Relaxed structures: ZnO

Hydrostatic pressure was applied to ZnO. The atoms and the lattice relaxed at each pressure.

ZnO (Fm-3m), at 3 GPa, relaxed in PBEsol (VASP):
{"group": "Fm-3m", "cell": {"a": 4.252}, "sites": [["O", "4b", 0, 0, 0.5], ["Zn", "4a", 0, 0, 0]]}

ZnO (Fm-3m), at 6 GPa, relaxed in PBEsol (VASP):
{"group": "Fm-3m", "cell": {"a": 4.232}, "sites": [["O", "4b", 0, 0, 0.5], ["Zn", "4a", 0, 0, 0]]}

ZnO (Fm-3m), at 12 GPa, relaxed in PBEsol (VASP):
{"group": "Fm-3m", "cell": {"a": 4.195}, "sites": [["O", "4b", 0, 0, 0.5], ["Zn", "4a", 0, 0, 0]]}

ZnO (Fm-3m), at 12 GPa, relaxed in LDA (Quantum ESPRESSO):
{"group": "Fm-3m", "cell": {"a": 4.145}, "sites": [["O", "4b", 0, 0, 0.5], ["Zn", "4a", 0, 0, 0]]}
